Computed properties of HfSnGe2O8 (Cm)

HfSnGe2O8 was modelled from HfTiGe2O8 (Cm; itself made from TiO2 by substitution) by replacing Ti by Sn.

Method
The DFT code relaxed the cell in PBE, with the DFT code's soft PAW datasets, plane waves to 420 eV, Gaussian smearing of 0.02 eV. That geometry also served for the hybrid PBEsol0 and r2SCAN. A copy was also relaxed with the machine-learned potential MACE-MPA-0.

Computing times, on virtual CPUs of a shared Intel Xeon (Granite Rapids) server
Method | k-points | One run
PBE | 7×7×4 | 3.1 min on 1 CPU
r2SCAN | 7×7×4 | 3 min on 1 CPU
PBEsol0 | 4×4×2 | 4.5 min on 1 CPU
MACE-MPA-0 | n/a | under 1 s on 1 CPU
One run is the wall time to compute the 12-atom cell from scratch, at fixed geometry with those k-points, plus any analysis of its bands, orbitals and charges, which differs between methods.

Structure
The crystal is monoclinic (Cm). Its primitive cell in fractional coordinates:
a, b, c = 5.71, 5.71, 7.711 Å; α, β, γ = 109.73°, 109.73°, 39.89°
O 0.0438 0.0438 0.7653
O 0.7732 0.7732 0.8896
O 0.4244 0.4244 0.9658
O 0.2056 0.2056 0.6107
O 0.0527 0.0527 0.2824
O 0.8238 0.8238 0.408
O 0.4762 0.4762 0.4849
O 0.1993 0.1993 0.0923
Sn 0.2659 0.2659 0.3804
Ge 0.2348 0.2348 0.8705
Ge 0.0158 0.0158 0.5055
Hf 0.9845 0.9845 0.9946

Hf has 6 O at 2.04 to 2.15 Å; Sn has 6 O at 2.03 to 2.14 Å; Ge has 6 O at 1.88 to 1.99 Å.

Properties
Property | Method and value
Band gap (eV) | PBE gives 2.14, PBEsol0 gives 4.49, r2SCAN gives 2.74
Formation energy (eV/atom) | PBE gives −1.993, MACE-MPA-0 gives −2.198
Volume per atom (Å³) | PBE gives 12.54, MACE-MPA-0 gives 12.52
Bulk modulus (GPa) | MACE-MPA-0 gives 153
Harmonic-mean electron mass (m_e) | PBE gives 0.342, r2SCAN gives 0.351

In PBE the gap is indirect; the valence edge is mainly O p; the conduction edge is mainly O s, Ge s and Sn s.

Stability
At 0 K, MACE-MPA-0 finds no imaginary vibration in a supercell of 48 atoms.